Relaxed structures: PbSn2ZnS4

Biaxial strain was applied to PbSn2ZnS4 in the (100) plane. Positive strain is tensile. Indices refer to the conventional cell of the ordered crystal (Cm). The atoms and the rest of the lattice relaxed, so that the only stress is the imposed one.

PbSn2ZnS4 (Cm), relaxed in r2SCAN-L (VASP):
{"group": "Cm", "cell": {"a": 15.407, "b": 3.978, "c": 6.887, "beta": 104.53}, "sites": [["Pb", "2a", 0.0055, 0, 0.0417], ["S", "2a", 0.0951, 0.5, 0.7605], ["S", "2a", 0.1715, 0, 0.3575], ["S", "2a", 0.3772, 0.5, 0.6102], ["S", "2a", 0.4202, 0, 0.1938], ["Sn", "2a", 0.2086, 0, 0.7448], ["Sn", "2a", 0.2693, 0.5, 0.2506], ["Zn", "2a", 0.4528, 0, 0.5409]]}

PbSn2ZnS4 (Cm), relaxed in r2SCAN+SOC (our DFT code):
{"group": "Cm", "cell": {"a": 15.557, "b": 3.952, "c": 6.95, "beta": 105.17}, "sites": [["Pb", "2a", 0.0044, 0, 0.0456], ["S", "2a", 0.0951, 0.5, 0.7563], ["S", "2a", 0.172, 0, 0.3581], ["S", "2a", 0.3788, 0.5, 0.6069], ["S", "2a", 0.4217, 0, 0.1945], ["Sn", "2a", 0.2065, 0, 0.7442], ["Sn", "2a", 0.2684, 0.5, 0.2542], ["Zn", "2a", 0.453, 0, 0.5401]]}

PbSn2ZnS4 (Cm), relaxed in HSEsol (our DFT code):
{"group": "Cm", "cell": {"a": 15.182, "b": 3.949, "c": 6.683, "beta": 103.84}, "sites": [["Pb", "2a", 0.0068, 0, 0.0403], ["S", "2a", 0.0952, 0.5, 0.764], ["S", "2a", 0.173, 0, 0.353], ["S", "2a", 0.3737, 0.5, 0.6148], ["S", "2a", 0.4189, 0, 0.1926], ["Sn", "2a", 0.2101, 0, 0.747], ["Sn", "2a", 0.2713, 0.5, 0.2415], ["Zn", "2a", 0.4511, 0, 0.5469]]}

PbSn2ZnS4 (Cm), -3% biaxial strain in the (100) plane, relaxed in r2SCAN (our DFT code):
{"group": "Cm", "cell": {"a": 16.093, "b": 3.852, "c": 6.692, "beta": 105.17}, "sites": [["Pb", "2a", 0.0057, 0, 0.0425], ["S", "2a", 0.0926, 0.5, 0.7542], ["S", "2a", 0.1761, 0, 0.3545], ["S", "2a", 0.3793, 0.5, 0.62], ["S", "2a", 0.4185, 0, 0.1864], ["Sn", "2a", 0.2038, 0, 0.7513], ["Sn", "2a", 0.2721, 0.5, 0.2488], ["Zn", "2a", 0.4518, 0, 0.5423]]}

PbSn2ZnS4 (Cm), -3% biaxial strain in the (100) plane, relaxed in PBEsol (our DFT code):
{"group": "Cm", "cell": {"a": 15.607, "b": 3.852, "c": 6.387, "beta": 103.32}, "sites": [["Pb", "2a", 0.0114, 0, 0.0409], ["S", "2a", 0.0915, 0.5, 0.7626], ["S", "2a", 0.1775, 0, 0.3432], ["S", "2a", 0.3702, 0.5, 0.6314], ["S", "2a", 0.4146, 0, 0.1883], ["Sn", "2a", 0.2103, 0, 0.7535], ["Sn", "2a", 0.2769, 0.5, 0.2241], ["Zn", "2a", 0.4475, 0, 0.556]]}

PbSn2ZnS4 (Cm), -3% biaxial strain in the (100) plane, relaxed in r2SCAN+SOC (our DFT code):
{"group": "Cm", "cell": {"a": 16.192, "b": 3.835, "c": 6.742, "beta": 105.78}, "sites": [["Pb", "2a", 0.0041, 0, 0.0429], ["S", "2a", 0.0934, 0.5, 0.7525], ["S", "2a", 0.176, 0, 0.3573], ["S", "2a", 0.3811, 0.5, 0.6173], ["S", "2a", 0.4188, 0, 0.1845], ["Sn", "2a", 0.2036, 0, 0.7531], ["Sn", "2a", 0.2701, 0.5, 0.2528], ["Zn", "2a", 0.4529, 0, 0.5396]]}

PbSn2ZnS4 (Cm), -3% biaxial strain in the (100) plane, relaxed in HSE06 (our DFT code):
{"group": "Cm", "cell": {"a": 16.12, "b": 3.859, "c": 6.693, "beta": 105.22}, "sites": [["Pb", "2a", 0.0049, 0, 0.0418], ["S", "2a", 0.0934, 0.5, 0.7557], ["S", "2a", 0.1766, 0, 0.3557], ["S", "2a", 0.3795, 0.5, 0.6198], ["S", "2a", 0.4179, 0, 0.1832], ["Sn", "2a", 0.2037, 0, 0.752], ["Sn", "2a", 0.2719, 0.5, 0.2507], ["Zn", "2a", 0.4521, 0, 0.5411]]}

PbSn2ZnS4 (Cm), -3% biaxial strain in the (100) plane, relaxed in HSEsol (our DFT code):
{"group": "Cm", "cell": {"a": 15.723, "b": 3.831, "c": 6.486, "beta": 104.13}, "sites": [["Pb", "2a", 0.0081, 0, 0.0414], ["S", "2a", 0.0931, 0.5, 0.7591], ["S", "2a", 0.1767, 0, 0.3498], ["S", "2a", 0.3743, 0.5, 0.625], ["S", "2a", 0.4164, 0, 0.1854], ["Sn", "2a", 0.2073, 0, 0.7534], ["Sn", "2a", 0.2742, 0.5, 0.2368], ["Zn", "2a", 0.45, 0, 0.5491]]}

PbSn2ZnS4 (Cm), -1.5% biaxial strain in the (100) plane, relaxed in r2SCAN (our DFT code):
{"group": "Cm", "cell": {"a": 15.778, "b": 3.911, "c": 6.794, "beta": 104.9}, "sites": [["Pb", "2a", 0.0055, 0, 0.0425], ["S", "2a", 0.0936, 0.5, 0.7567], ["S", "2a", 0.1741, 0, 0.3552], ["S", "2a", 0.3784, 0.5, 0.6149], ["S", "2a", 0.4199, 0, 0.1912], ["Sn", "2a", 0.2054, 0, 0.7472], ["Sn", "2a", 0.271, 0.5, 0.2499], ["Zn", "2a", 0.452, 0, 0.5424]]}

PbSn2ZnS4 (Cm), -1.5% biaxial strain in the (100) plane, relaxed in PBEsol (our DFT code):
{"group": "Cm", "cell": {"a": 15.337, "b": 3.911, "c": 6.486, "beta": 103.28}, "sites": [["Pb", "2a", 0.0099, 0, 0.0387], ["S", "2a", 0.093, 0.5, 0.7662], ["S", "2a", 0.1755, 0, 0.3457], ["S", "2a", 0.3705, 0.5, 0.6258], ["S", "2a", 0.4156, 0, 0.1914], ["Sn", "2a", 0.2122, 0, 0.7512], ["Sn", "2a", 0.2747, 0.5, 0.2268], ["Zn", "2a", 0.4486, 0, 0.5542]]}

PbSn2ZnS4 (Cm), -1.5% biaxial strain in the (100) plane, relaxed in r2SCAN+SOC (our DFT code):
{"group": "Cm", "cell": {"a": 15.847, "b": 3.894, "c": 6.844, "beta": 105.41}, "sites": [["Pb", "2a", 0.0044, 0, 0.0437], ["S", "2a", 0.0944, 0.5, 0.7549], ["S", "2a", 0.1737, 0, 0.3573], ["S", "2a", 0.3795, 0.5, 0.6121], ["S", "2a", 0.4204, 0, 0.1902], ["Sn", "2a", 0.2053, 0, 0.7484], ["Sn", "2a", 0.2693, 0.5, 0.2529], ["Zn", "2a", 0.4529, 0, 0.5405]]}

PbSn2ZnS4 (Cm), -1.5% biaxial strain in the (100) plane, relaxed in HSE06 (our DFT code):
{"group": "Cm", "cell": {"a": 15.804, "b": 3.918, "c": 6.795, "beta": 104.91}, "sites": [["Pb", "2a", 0.005, 0, 0.0425], ["S", "2a", 0.0943, 0.5, 0.758], ["S", "2a", 0.1745, 0, 0.3558], ["S", "2a", 0.3782, 0.5, 0.6149], ["S", "2a", 0.4195, 0, 0.1885], ["Sn", "2a", 0.2053, 0, 0.7472], ["Sn", "2a", 0.271, 0.5, 0.2515], ["Zn", "2a", 0.4522, 0, 0.5416]]}

PbSn2ZnS4 (Cm), -1.5% biaxial strain in the (100) plane, relaxed in HSEsol (our DFT code):
{"group": "Cm", "cell": {"a": 15.443, "b": 3.89, "c": 6.585, "beta": 103.98}, "sites": [["Pb", "2a", 0.0074, 0, 0.0403], ["S", "2a", 0.0942, 0.5, 0.7618], ["S", "2a", 0.1748, 0, 0.3516], ["S", "2a", 0.3738, 0.5, 0.6196], ["S", "2a", 0.4177, 0, 0.1894], ["Sn", "2a", 0.2089, 0, 0.7504], ["Sn", "2a", 0.2726, 0.5, 0.2388], ["Zn", "2a", 0.4505, 0, 0.5482]]}

PbSn2ZnS4 (Cm), +1.5% biaxial strain in the (100) plane, relaxed in r2SCAN (our DFT code):
{"group": "Cm", "cell": {"a": 15.241, "b": 4.03, "c": 7.0, "beta": 104.53}, "sites": [["Pb", "2a", 0.005, 0, 0.0458], ["S", "2a", 0.0952, 0.5, 0.7593], ["S", "2a", 0.1707, 0, 0.3572], ["S", "2a", 0.3777, 0.5, 0.6051], ["S", "2a", 0.4221, 0, 0.1983], ["Sn", "2a", 0.2075, 0, 0.7395], ["Sn", "2a", 0.2691, 0.5, 0.2541], ["Zn", "2a", 0.4527, 0, 0.5406]]}

PbSn2ZnS4 (Cm), +1.5% biaxial strain in the (100) plane, relaxed in PBEsol (our DFT code):
{"group": "Cm", "cell": {"a": 14.846, "b": 4.03, "c": 6.684, "beta": 103.26}, "sites": [["Pb", "2a", 0.0071, 0, 0.0368], ["S", "2a", 0.0955, 0.5, 0.7718], ["S", "2a", 0.1718, 0, 0.3498], ["S", "2a", 0.3719, 0.5, 0.6163], ["S", "2a", 0.4173, 0, 0.1962], ["Sn", "2a", 0.2145, 0, 0.7451], ["Sn", "2a", 0.2712, 0.5, 0.2344], ["Zn", "2a", 0.4508, 0, 0.5497]]}

PbSn2ZnS4 (Cm), +1.5% biaxial strain in the (100) plane, relaxed in r2SCAN+SOC (our DFT code):
{"group": "Cm", "cell": {"a": 15.281, "b": 4.012, "c": 7.051, "beta": 104.91}, "sites": [["Pb", "2a", 0.0046, 0, 0.0486], ["S", "2a", 0.0958, 0.5, 0.7571], ["S", "2a", 0.1704, 0, 0.3587], ["S", "2a", 0.3782, 0.5, 0.6021], ["S", "2a", 0.4227, 0, 0.1982], ["Sn", "2a", 0.2074, 0, 0.74], ["Sn", "2a", 0.2677, 0.5, 0.2558], ["Zn", "2a", 0.4532, 0, 0.5395]]}

PbSn2ZnS4 (Cm), +1.5% biaxial strain in the (100) plane, relaxed in HSE06 (our DFT code):
{"group": "Cm", "cell": {"a": 15.279, "b": 4.038, "c": 7.002, "beta": 104.46}, "sites": [["Pb", "2a", 0.005, 0, 0.0471], ["S", "2a", 0.0957, 0.5, 0.76], ["S", "2a", 0.1712, 0, 0.3565], ["S", "2a", 0.3771, 0.5, 0.6058], ["S", "2a", 0.4218, 0, 0.1965], ["Sn", "2a", 0.2069, 0, 0.7379], ["Sn", "2a", 0.2696, 0.5, 0.2555], ["Zn", "2a", 0.4526, 0, 0.5407]]}

PbSn2ZnS4 (Cm), +1.5% biaxial strain in the (100) plane, relaxed in HSEsol (our DFT code):
{"group": "Cm", "cell": {"a": 14.936, "b": 4.008, "c": 6.786, "beta": 103.74}, "sites": [["Pb", "2a", 0.0061, 0, 0.0411], ["S", "2a", 0.096, 0.5, 0.7655], ["S", "2a", 0.1713, 0, 0.3544], ["S", "2a", 0.3739, 0.5, 0.6102], ["S", "2a", 0.4199, 0, 0.1956], ["Sn", "2a", 0.211, 0, 0.7432], ["Sn", "2a", 0.2701, 0.5, 0.2447], ["Zn", "2a", 0.4517, 0, 0.5452]]}

PbSn2ZnS4 (Cm), +3% biaxial strain in the (100) plane, relaxed in r2SCAN (our DFT code):
{"group": "Cm", "cell": {"a": 14.997, "b": 4.09, "c": 7.103, "beta": 104.38}, "sites": [["Pb", "2a", 0.0048, 0, 0.0487], ["S", "2a", 0.0959, 0.5, 0.7597], ["S", "2a", 0.1694, 0, 0.3585], ["S", "2a", 0.3778, 0.5, 0.6005], ["S", "2a", 0.4228, 0, 0.2011], ["Sn", "2a", 0.2081, 0, 0.7357], ["Sn", "2a", 0.2682, 0.5, 0.2566], ["Zn", "2a", 0.4531, 0, 0.5392]]}

PbSn2ZnS4 (Cm), +3% biaxial strain in the (100) plane, relaxed in PBEsol (our DFT code):
{"group": "Cm", "cell": {"a": 14.613, "b": 4.09, "c": 6.783, "beta": 103.26}, "sites": [["Pb", "2a", 0.4943, 0.5, 0.9632], ["S", "2a", 0.0821, 0.5, 0.802], ["S", "2a", 0.127, 0, 0.3878], ["S", "2a", 0.33, 0.5, 0.6485], ["S", "2a", 0.4034, 0, 0.2261], ["Sn", "2a", 0.2302, 0, 0.7611], ["Sn", "2a", 0.2849, 0.5, 0.2585], ["Zn", "2a", 0.0481, 0.5, 0.4528]]}

PbSn2ZnS4 (Cm), +3% biaxial strain in the (100) plane, relaxed in r2SCAN-L (VASP):
{"group": "Cm", "cell": {"a": 14.908, "b": 4.096, "c": 7.098, "beta": 104.31}, "sites": [["Pb", "2a", 0.0044, 0, 0.0459], ["S", "2a", 0.0967, 0.5, 0.7625], ["S", "2a", 0.1684, 0, 0.3595], ["S", "2a", 0.3775, 0.5, 0.6008], ["S", "2a", 0.422, 0, 0.2001], ["Sn", "2a", 0.21, 0, 0.7368], ["Sn", "2a", 0.2673, 0.5, 0.2556], ["Zn", "2a", 0.4539, 0, 0.5388]]}

PbSn2ZnS4 (Cm), +3% biaxial strain in the (100) plane, relaxed in r2SCAN+SOC (our DFT code):
{"group": "Cm", "cell": {"a": 15.027, "b": 4.072, "c": 7.155, "beta": 104.7}, "sites": [["Pb", "2a", 0.0046, 0, 0.0524], ["S", "2a", 0.0964, 0.5, 0.7573], ["S", "2a", 0.1691, 0, 0.3597], ["S", "2a", 0.378, 0.5, 0.5973], ["S", "2a", 0.4233, 0, 0.2015], ["Sn", "2a", 0.208, 0, 0.7359], ["Sn", "2a", 0.267, 0.5, 0.2576], ["Zn", "2a", 0.4534, 0, 0.5384]]}

PbSn2ZnS4 (Cm), +3% biaxial strain in the (100) plane, relaxed in HSE06 (our DFT code):
{"group": "Cm", "cell": {"a": 15.041, "b": 4.098, "c": 7.105, "beta": 104.22}, "sites": [["Pb", "2a", 0.0052, 0, 0.051], ["S", "2a", 0.0962, 0.5, 0.7598], ["S", "2a", 0.1699, 0, 0.3568], ["S", "2a", 0.3767, 0.5, 0.6013], ["S", "2a", 0.4228, 0, 0.2001], ["Sn", "2a", 0.2072, 0, 0.7332], ["Sn", "2a", 0.2693, 0.5, 0.2579], ["Zn", "2a", 0.4528, 0, 0.5399]]}

PbSn2ZnS4 (Cm), +3% biaxial strain in the (100) plane, relaxed in HSEsol (our DFT code):
{"group": "Cm", "cell": {"a": 14.702, "b": 4.068, "c": 6.887, "beta": 103.64}, "sites": [["Pb", "2a", 0.0055, 0, 0.0429], ["S", "2a", 0.0968, 0.5, 0.7663], ["S", "2a", 0.1698, 0, 0.3556], ["S", "2a", 0.3743, 0.5, 0.606], ["S", "2a", 0.4207, 0, 0.1981], ["Sn", "2a", 0.2115, 0, 0.7393], ["Sn", "2a", 0.2692, 0.5, 0.2483], ["Zn", "2a", 0.4522, 0, 0.5434]]}

PbSn2ZnS4 (Cm), +3% biaxial strain in the (100) plane, other dimensions held, relaxed in r2SCAN (our DFT code):
{"group": "Cm", "cell": {"a": 15.528, "b": 4.09, "c": 7.104, "beta": 105.1}, "sites": [["Pb", "2a", 0.0043, 0, 0.0513], ["S", "2a", 0.0941, 0.5, 0.754], ["S", "2a", 0.1722, 0, 0.3585], ["S", "2a", 0.3808, 0.5, 0.6022], ["S", "2a", 0.424, 0, 0.1981], ["Sn", "2a", 0.2028, 0, 0.7366], ["Sn", "2a", 0.269, 0.5, 0.2621], ["Zn", "2a", 0.4527, 0, 0.5372]]}

PbSn2ZnS4 (Cm), +3% biaxial strain in the (100) plane, other dimensions held, relaxed in PBEsol (our DFT code):
{"group": "Cm", "cell": {"a": 15.106, "b": 4.09, "c": 6.783, "beta": 103.65}, "sites": [["Pb", "2a", 0.0058, 0, 0.0413], ["S", "2a", 0.0944, 0.5, 0.7686], ["S", "2a", 0.1731, 0, 0.3489], ["S", "2a", 0.3759, 0.5, 0.6145], ["S", "2a", 0.4185, 0, 0.196], ["Sn", "2a", 0.2088, 0, 0.7402], ["Sn", "2a", 0.2725, 0.5, 0.2436], ["Zn", "2a", 0.451, 0, 0.547]]}

PbSn2ZnS4 (Cm), +3% biaxial strain in the (100) plane, other dimensions held, relaxed in r2SCAN+SOC (our DFT code):
{"group": "Cm", "cell": {"a": 15.572, "b": 4.072, "c": 7.156, "beta": 105.49}, "sites": [["Pb", "2a", 0.0042, 0, 0.0546], ["S", "2a", 0.0945, 0.5, 0.7516], ["S", "2a", 0.172, 0, 0.3601], ["S", "2a", 0.3811, 0.5, 0.5989], ["S", "2a", 0.4247, 0, 0.1983], ["Sn", "2a", 0.2027, 0, 0.7371], ["Sn", "2a", 0.2676, 0.5, 0.2633], ["Zn", "2a", 0.4531, 0, 0.5362]]}

PbSn2ZnS4 (Cm), +3% biaxial strain in the (100) plane, other dimensions held, relaxed in HSE06 (our DFT code):
{"group": "Cm", "cell": {"a": 15.556, "b": 4.098, "c": 7.106, "beta": 105.05}, "sites": [["Pb", "2a", 0.0043, 0, 0.053], ["S", "2a", 0.0946, 0.5, 0.7545], ["S", "2a", 0.1726, 0, 0.3575], ["S", "2a", 0.3803, 0.5, 0.6028], ["S", "2a", 0.4237, 0, 0.1965], ["Sn", "2a", 0.2022, 0, 0.7347], ["Sn", "2a", 0.2697, 0.5, 0.2634], ["Zn", "2a", 0.4527, 0, 0.5374]]}

PbSn2ZnS4 (Cm), +3% biaxial strain in the (100) plane, other dimensions held, relaxed in HSEsol (our DFT code):
{"group": "Cm", "cell": {"a": 15.212, "b": 4.068, "c": 6.887, "beta": 104.26}, "sites": [["Pb", "2a", 0.005, 0, 0.046], ["S", "2a", 0.0949, 0.5, 0.7611], ["S", "2a", 0.1727, 0, 0.3546], ["S", "2a", 0.3775, 0.5, 0.6079], ["S", "2a", 0.4214, 0, 0.1954], ["Sn", "2a", 0.2059, 0, 0.7394], ["Sn", "2a", 0.2707, 0.5, 0.2532], ["Zn", "2a", 0.4518, 0, 0.5423]]}
